Computed properties of La2Pd (R-3m)

This crystal was derived from La2Rh (R-3m) by replacing Rh by Pd.

How was it computed?
We optimised the atoms and lattice with plane-wave PBEsol in Quantum ESPRESSO, keeping the symmetry. We then ran the hybrid HSE06 (VASP) on the result. For comparison we relaxed it with r2SCAN (GPAW) and N12 (VASP).

Computing times, on virtual CPUs of a shared Intel Xeon server
Method | k-points | One run
PBEsol (Quantum ESPRESSO) | 11×11×11 | 2.1 min on 6 CPUs
N12 (VASP) | 11×11×11 | not given
r2SCAN (GPAW) | 11×11×11 | not given
HSE06 (VASP) | 10×10×10 | not given
One run is the wall time to compute the 3-atom cell from scratch, at fixed geometry with those k-points, plus any analysis of its bands, orbitals and charges, which differs between methods. HSE06 (VASP) takes its exact exchange from every second k-point along each axis.

The Fermi velocity is from interpolated bands, which at times puts it 10 to 20% too low. HSE06 tends to make a metal's bands too wide and its moments too large, so a GGA is often nearer to measurement. N12 is a nonseparable gradient functional of the Minnesota family, fitted to molecules and solids. The density of states is a broadened average over interpolated bands, and can be 20% or more from the value at the Fermi level itself.

Where are the atoms?
The crystal is trigonal (R-3m). Its primitive cell in extended XYZ format, in Å:
3
Lattice="-2.19 3.7932 0 2.19 3.7932 0 -2.19 -1.2644 -5.42" pbc="T T T"
Pd 0 0 0
La 0 2.529 -1.469
La -2.19 3.793 -3.951

What does the calculation predict?
Formation energy (eV/atom): PBEsol gives −0.391, r2SCAN gives −0.481, N12 gives −0.361
Volume per atom (Å³): PBEsol gives 30.02, r2SCAN gives 32.83, N12 gives 31.25
Density of states at E_F (states/eV per atom): PBEsol gives 1.24, HSE06 gives 0.92, r2SCAN gives 1.25, N12 gives 1.37
Mean Fermi velocity (10⁵ m/s): PBEsol gives 3.6, HSE06 gives 4.7, r2SCAN gives 3.5, N12 gives 3.1

It has no band gap in PBEsol. It has none in HSE06 either. The machine-learned potential SevenNet-l3i5 has no result, as it relaxes the parent to another structure.